Relaxed structures: HfNbMn2

Films of HfNbMn2 with (110) faces were cut to different thicknesses. Each has the bulk's composition, and bare surfaces. The in-plane lattice was held at the bulk's, and all atoms relaxed.

The (110) surface of HfNbMn2 (Fm-3m), 4.3 Å film, spin-polarized, relaxed in PBEsol:
8
Lattice="4.3413 0 0 0 6.1395 0 0 0 15.1706" pbc="T T F"
Hf 2.171 3.07 6.229
Nb 2.171 0 6.572
Mn 0 1.44 6.789
Mn 0 4.7 6.789
Mn 2.171 1.63 8.382
Mn 2.171 4.51 8.382
Nb 0 3.07 8.598
Hf 0 0 8.941

The (110) surface of HfNbMn2 (Fm-3m), 6.5 Å film, spin-polarized, relaxed in PBEsol:
12
Lattice="4.3413 0 0 0 6.1395 0 0 0 17.3413" pbc="T T F"
Hf 2.171 3.07 6.353
Nb 2.171 0 6.523
Mn 0 1.515 6.621
Mn 0 4.625 6.621
Hf 0 0 8.671
Mn 2.171 1.551 8.671
Nb 0 3.07 8.671
Mn 2.171 4.589 8.671
Mn 0 1.515 10.72
Mn 0 4.625 10.72
Nb 2.171 0 10.819
Hf 2.171 3.07 10.988

The (110) surface of HfNbMn2 (Fm-3m), 8.7 Å film, spin-polarized, relaxed in PBEsol:
16
Lattice="4.3413 0 0 0 6.1395 0 0 0 19.5119" pbc="T T F"
Hf 2.171 3.07 6.333
Nb 2.171 0 6.567
Mn 0 1.487 6.632
Mn 0 4.652 6.632
Mn 2.171 1.537 8.603
Nb 0 3.07 8.603
Mn 2.171 4.602 8.603
Hf 0 0 8.756
Hf 2.171 3.07 10.756
Nb 2.171 0 10.909
Mn 0 1.532 10.909
Mn 0 4.607 10.909
Mn 2.171 1.582 12.88
Nb 0 3.07 12.945
Mn 2.171 4.557 12.88
Hf 0 0 13.179
